Relaxed structures: Ba4Ta2O9

Biaxial strain was applied to Ba4Ta2O9 in the (0001) plane. Positive strain is tensile. The atoms and the rest of the lattice relaxed, so that the only stress is the imposed one.

Ba4Ta2O9 (P63/m), relaxed in PBEsol:
{"group": "P6_3/m", "cell": {"a": 6.047, "c": 16.45}, "sites": [["Ba", "2a", 0, 0, 0.25], ["Ba", "2b", 0, 0, 0], ["Ba", "4f", "1/3", "2/3", 0.135], ["O", "6h", 0.0443, 0.5741, 0.75], ["O", "12i", 0.1041, 0.3539, 0.6084], ["Ta", "4f", "1/3", "2/3", 0.6595]]}

Ba4Ta2O9 (P63/m), -2.4% biaxial strain in the (0001) plane, relaxed in PBEsol:
{"group": "P6_3/m", "cell": {"a": 5.902, "c": 16.858}, "sites": [["Ba", "2a", 0, 0, 0.25], ["Ba", "2b", 0, 0, 0], ["Ba", "4f", "1/3", "2/3", 0.1359], ["O", "6h", 0.0368, 0.5587, 0.75], ["O", "12i", 0.1111, 0.346, 0.6106], ["Ta", "4f", "1/3", "2/3", 0.6614]]}

Ba4Ta2O9 (P63/m), -1.2% biaxial strain in the (0001) plane, relaxed in PBEsol:
{"group": "P6_3/m", "cell": {"a": 5.974, "c": 16.659}, "sites": [["Ba", "2a", 0, 0, 0.25], ["Ba", "2b", 0, 0, 0], ["Ba", "4f", "1/3", "2/3", 0.1356], ["O", "6h", 0.0406, 0.5666, 0.75], ["O", "12i", 0.1073, 0.3499, 0.6096], ["Ta", "4f", "1/3", "2/3", 0.6605]]}

Ba4Ta2O9 (P63/m), +1.2% biaxial strain in the (0001) plane, relaxed in PBEsol:
{"group": "P6_3/m", "cell": {"a": 6.12, "c": 16.235}, "sites": [["Ba", "2a", 0, 0, 0.25], ["Ba", "2b", 0, 0, 0], ["Ba", "4f", "1/3", "2/3", 0.1342], ["O", "6h", 0.0481, 0.5812, 0.75], ["O", "12i", 0.1014, 0.358, 0.607], ["Ta", "4f", "1/3", "2/3", 0.6584]]}

Ba4Ta2O9 (P63/m), +2.4% biaxial strain in the (0001) plane, relaxed in PBEsol:
{"group": "P6_3/m", "cell": {"a": 6.192, "c": 15.997}, "sites": [["Ba", "2a", 0, 0, 0.25], ["Ba", "2b", 0, 0, 0], ["Ba", "4f", "1/3", "2/3", 0.1326], ["O", "6h", 0.0521, 0.5883, 0.75], ["O", "12i", 0.0991, 0.3622, 0.6053], ["Ta", "4f", "1/3", "2/3", 0.6573]]}

Ba4Ta2O9 (P63/m), +2.4% biaxial strain in the (0001) plane, other dimensions held, relaxed in PBEsol (doubtful):
{"group": "P6_3/m", "cell": {"a": 6.192, "c": 16.451}, "sites": [["Ba", "2a", 0, 0, 0.25], ["Ba", "2b", 0, 0, 0], ["Ba", "4f", "1/3", "2/3", 0.1365], ["O", "6h", 0.0517, 0.5854, 0.75], ["O", "12i", 0.1014, 0.3611, 0.608], ["Ta", "4f", "1/3", "2/3", 0.6589]]}
